Relaxed structures: Ge7C

The amount of P in Ge7C was varied, by putting it in place of one Ge atom (site 2 of 5) in cells of 32, 16 and 8 atoms. In each cell the atoms and the lattice relaxed.

Ge7C (Pmm2), relaxed in AM05 (VASP):
{"group": "Pmm2", "cell": {"a": 3.824, "b": 7.7, "c": 5.426}, "sites": [["C", "1b", 0, 0.5, 0.0081], ["Ge", "1a", 0, 0, 0.9983], ["Ge", "1c", 0.5, 0, 0.7218], ["Ge", "1d", 0.5, 0.5, 0.8154], ["Ge", "2g", 0, 0.2856, 0.2263], ["Ge", "2h", 0.5, 0.2719, 0.5019]]}

P substituting for Ge (site 2 of 5) in Ge7C (Pmm2), 3.57% P, relaxed in r2SCAN (our DFT code):
32
Lattice="-7.697 0.0025 -5.3437 7.697 0.0025 -5.3437 0 -7.6452 5.3473" pbc="T T T"
Ge -1.931 -0.018 -6.82
Ge 1.931 -0.018 -6.82
Ge -1.973 -3.795 -6.297
Ge 1.973 -3.795 -6.297
Ge -3.861 -0.005 -5.384
Ge 0 -0.025 -5.358
Ge 3.861 -0.005 -5.384
Ge 0 -7.624 -5.35
C -3.877 -3.816 -5.315
C 3.877 -3.816 -5.315
C 0 -3.718 -5.235
Ge -3.855 -5.46 -4.127
Ge 3.855 -5.46 -4.127
Ge 0 -5.428 -4.104
Ge -3.84 -2.177 -4.149
P 0 -2.208 -4.144
Ge 3.84 -2.177 -4.149
Ge -1.924 -5.574 -2.662
Ge 1.924 -5.574 -2.662
Ge -5.753 -2.086 -2.671
Ge -1.885 -2.086 -2.705
Ge 1.885 -2.086 -2.705
Ge 5.753 -2.086 -2.671
Ge -5.772 -5.555 -2.647
Ge 5.772 -5.555 -2.647
Ge -1.896 -0.002 -1.493
Ge 1.896 -0.002 -1.493
Ge -1.887 -3.834 -0.981
Ge 1.887 -3.834 -0.981
C 0 -3.833 0.038
Ge 0 -2.188 1.228
Ge 0 -5.457 1.253

P substituting for Ge (site 2 of 5) in Ge7C (Pmm2), 3.57% P, relaxed in PBEsol (our DFT code):
32
Lattice="-7.6839 0.0025 -5.3349 7.6839 0.0025 -5.3349 0 -7.6352 5.3385" pbc="T T T"
Ge -1.924 -0.02 -6.818
Ge 1.924 -0.02 -6.818
Ge -1.966 -3.788 -6.259
Ge 1.966 -3.788 -6.259
Ge -3.856 -0.003 -5.376
Ge 3.856 -0.003 -5.376
Ge 0 -7.614 -5.335
Ge 0 -0.027 -5.34
C 0 -3.707 -5.232
Ge -3.853 -5.446 -4.126
Ge 0 -5.41 -4.106
Ge 3.853 -5.446 -4.126
Ge -3.836 -2.179 -4.148
P 0 -2.209 -4.142
Ge 3.836 -2.179 -4.148
Ge -1.922 -5.557 -2.659
Ge 1.922 -5.557 -2.659
Ge -5.743 -2.099 -2.663
Ge -1.881 -2.1 -2.704
Ge 1.881 -2.1 -2.704
Ge 5.743 -2.099 -2.663
Ge -5.764 -5.533 -2.636
Ge 5.764 -5.533 -2.636
Ge -1.889 -0.005 -1.504
Ge 1.889 -0.005 -1.504
Ge -1.884 -3.83 -0.961
Ge 1.884 -3.83 -0.961
C -3.806 -3.813 0.023
C 0 -3.829 0.031
C 3.806 -3.813 0.023
Ge 0 -5.442 1.248
Ge 0 -2.193 1.221

P substituting for Ge (site 2 of 5) in Ge7C (Pmm2), 3.57% P, relaxed in HSE06 (our DFT code):
32
Lattice="-7.6941 0.0025 -5.3473 7.6941 0.0025 -5.3473 0 -7.6416 5.3508" pbc="T T T"
Ge -1.93 -0.02 -6.827
Ge 1.93 -0.02 -6.827
Ge -1.969 -3.792 -6.288
Ge 1.969 -3.792 -6.288
Ge 0 -7.62 -5.351
Ge -3.86 -0.004 -5.386
Ge 0 -0.028 -5.359
Ge 3.86 -0.004 -5.386
C -3.878 -3.815 -5.321
C 3.878 -3.815 -5.321
C 0 -3.712 -5.241
Ge -3.839 -2.182 -4.156
Ge 3.839 -2.182 -4.156
Ge -3.856 -5.451 -4.133
Ge 3.856 -5.451 -4.133
Ge 0 -5.416 -4.111
P 0 -2.206 -4.149
Ge -1.924 -5.567 -2.665
Ge 1.924 -5.567 -2.665
Ge -5.751 -2.092 -2.672
Ge -1.883 -2.092 -2.71
Ge 1.883 -2.092 -2.71
Ge 5.751 -2.092 -2.672
Ge -5.77 -5.546 -2.646
Ge 5.77 -5.546 -2.646
Ge -1.894 -0.004 -1.497
Ge 1.894 -0.004 -1.497
Ge -1.886 -3.833 -0.972
Ge 1.886 -3.833 -0.972
C 0 -3.832 0.035
Ge 0 -2.194 1.225
Ge 0 -5.449 1.252

P substituting for Ge (site 2 of 5) in Ge7C (Pmm2), 7.14% P, relaxed in r2SCAN (our DFT code):
16
Lattice="-3.8513 0.0089 -5.2898 3.8513 0.0089 -5.2898 0 -7.6875 0.0127" pbc="T T T"
C 0 -3.724 -10.495
Ge 0 -5.444 -9.353
P 0 -2.224 -9.413
Ge -1.88 -2.097 -7.966
Ge 1.88 -2.097 -7.966
Ge -1.935 -5.584 -7.899
Ge 1.935 -5.584 -7.899
Ge -1.897 -0.01 -6.77
Ge 1.897 -0.01 -6.77
Ge -1.874 -3.82 -6.227
Ge 1.874 -3.82 -6.227
Ge 0 -7.672 -5.279
C 0 -3.839 -5.251
Ge 0 -5.477 -4.063
Ge 0 -2.189 -4.101
Ge 0 -0.042 -0.028

P substituting for Ge (site 2 of 5) in Ge7C (Pmm2), 7.14% P, relaxed in PBEsol (our DFT code):
16
Lattice="-3.8464 0.0083 -5.2717 3.8464 0.0083 -5.2717 0 -7.6796 0.0118" pbc="T T T"
C 0 -3.716 -10.465
P 0 -2.226 -9.384
Ge 0 -5.431 -9.328
Ge -1.935 -5.569 -7.87
Ge 1.935 -5.569 -7.87
Ge -1.877 -2.112 -7.94
Ge 1.877 -2.112 -7.94
Ge -1.893 -0.015 -6.757
Ge 1.893 -0.015 -6.757
Ge -1.879 -3.817 -6.185
Ge 1.879 -3.817 -6.185
Ge 0 -7.662 -5.258
C 0 -3.834 -5.239
Ge 0 -5.463 -4.056
Ge 0 -2.191 -4.094
Ge 0 -0.045 -0.023

P substituting for Ge (site 2 of 5) in Ge7C (Pmm2), 7.14% P, relaxed in HSE06 (our DFT code):
16
Lattice="-3.8575 0.0087 -5.2881 3.8575 0.0087 -5.2881 0 -7.6697 0.0125" pbc="T T T"
C 0 -3.713 -10.499
Ge 0 -5.422 -9.35
P 0 -2.218 -9.413
Ge -1.88 -2.105 -7.968
Ge 1.88 -2.105 -7.968
Ge -1.939 -5.563 -7.895
Ge 1.939 -5.563 -7.895
Ge -1.896 -0.015 -6.774
Ge 1.896 -0.015 -6.774
Ge -1.88 -3.811 -6.206
Ge 1.88 -3.811 -6.206
Ge 0 -7.654 -5.277
C 0 -3.829 -5.252
Ge 0 -5.457 -4.063
Ge 0 -2.189 -4.102
Ge 0 -0.044 -0.034

P substituting for Ge (site 2 of 5) in Ge7C (Pmm2), 14.3% P, relaxed in r2SCAN (our DFT code):
8
Lattice="-3.8874 0 0 0 0.0279 -5.13 0 -7.7381 0.0405" pbc="T T T"
C 0 -3.737 -5.059
Ge 0 -0.02 -5.127
P 0 -2.239 -4.001
Ge 0 -5.464 -3.918
Ge -1.944 -2.14 -2.643
Ge -1.944 -5.616 -2.479
Ge -1.944 -0.042 -1.456
Ge -1.944 -3.818 -0.846

P substituting for Ge (site 2 of 5) in Ge7C (Pmm2), 14.3% P, relaxed in PBEsol (our DFT code):
8
Lattice="-3.8833 0 0 0 0.0251 -5.1055 0 -7.7279 0.0361" pbc="T T T"
Ge 0 -0.024 -5.096
C 0 -3.73 -5.042
P 0 -2.239 -3.987
Ge 0 -5.449 -3.91
Ge -1.942 -2.155 -2.635
Ge -1.942 -5.6 -2.468
Ge -1.942 -0.048 -1.46
Ge -1.942 -3.813 -0.822

P substituting for Ge (site 2 of 5) in Ge7C (Pmm2), 14.3% P, relaxed in AM05 (VASP):
8
Lattice="-3.9041 0 0 0 0.0269 -5.1362 0 -7.7481 0.0391" pbc="T T T"
C 0 -3.732 -5.069
Ge 0 -0.025 -5.131
P 0 -2.248 -4.01
Ge 0 -5.463 -3.93
Ge -1.952 -2.164 -2.654
Ge -1.952 -5.611 -2.48
Ge -1.952 -0.049 -1.47
Ge -1.952 -3.819 -0.82

P substituting for Ge (site 2 of 5) in Ge7C (Pmm2), 14.3% P, relaxed in HSE06 (our DFT code):
8
Lattice="-3.8858 0 0 0 0.0272 -5.1259 0 -7.7259 0.0395" pbc="T T T"
C 0 -3.73 -5.057
Ge 0 -0.023 -5.122
P 0 -2.237 -4.001
Ge 0 -5.446 -3.917
Ge -1.943 -2.148 -2.648
Ge -1.943 -5.601 -2.473
Ge -1.943 -0.047 -1.462
Ge -1.943 -3.808 -0.83
